Trigonal InGaV2O8 from first principles

The starting structure is that of TlAlMo2O8 (P-3m1), with Mo replaced by V, Tl replaced by In, and Al replaced by Ga.

Method
VASP relaxed the atoms and the lattice in PBE+U, with PBE PAW potentials (O, V_pv, Ga_d, In_d), a 520 eV cutoff, Gaussian smearing of 0.05 eV, U = 3.25 eV on V d and 5×5×4 k-points along the computed cell's own vectors. r2SCAN was run once at that geometry, with no U, from the same starting spins. The spins are collinear and spin–orbit coupling is left out, so no moment has an orbital part. An atom's moment is the part within a sphere round it, so the atoms' moments needn't add up to the cell's.

Computing times, on virtual CPUs of a shared server
Method | k-points | Work | Runs | Total CPU time
PBE+U (VASP) | 5×5×4 | 1 cell of 12 atoms, relaxed | 5 | 62 min
r2SCAN (VASP) | 5×5×4 | 1 cell of 12 atoms, fixed geometry | 1 | 12 min
A total includes any relaxation, mostly from another method's geometry, and further runs for band edges, spin states, other properties or references, whose cells and meshes can differ.

The atoms moved far, or the cell changed much in shape, as it relaxed. So its bonds may not be those of the starting structure. The PBE+U formation energy is against the pure elements, each relaxed by the same method but with no U on V. It includes the fitted corrections of Wang et al. (2021) that the Materials Project uses: −0.687 eV for each O and −1.700 eV for each V. In a test on known compounds, such values lay typically 0.05 eV per atom from measured enthalpies, and over 0.18 in one case of ten. It doesn't show whether the crystal is stable against other compounds.

Structure
The crystal is trigonal, P-3m1 (No. 164), with a = 5.670 Å, c = 5.837 Å. These and the sites are of the conventional cell, and the computed one has 12 atoms.

Element | Site | Position | Spin moment in PBE+U (μB) | Spin moment in r2SCAN (μB)
O | 6i | 0.3111, 0.1556, 0.2224 | 0.00 | 0.00
O | 2d | 1/3, 2/3, 0.4233 | 0.00 | 0.00
V | 2d | 2/3, 1/3, 0.2980 | 0.00 | 0.00
Ga | 1a | 0, 0, 0 | 0.00 | 0.00
In | 1b | 0, 0, 1/2 | 0.00 | 0.00

Results
Property | Method and value
Net spin moment of the 12-atom cell | PBE+U gives 0.00 μB, r2SCAN gives 0.00 μB
Formation energy | PBE+U gives −2.164 eV/atom
Volume | PBE+U gives 13.55 Å³ per atom

In PBE+U the state given has no atom with a moment of 0.1 μB or more, and a gap at the computed k-points. Its spins started with sizes of 3 μB on V. The crystal was first relaxed from a start with parallel spins, and two other patterns of signs were then tried at that geometry. Both ended with much the same moments as the first. An order that wasn't tried may lie lower. The relaxation kept the symmetry of the atoms and their starting spins. Any distortions of under 0.02 Å were then averaged out.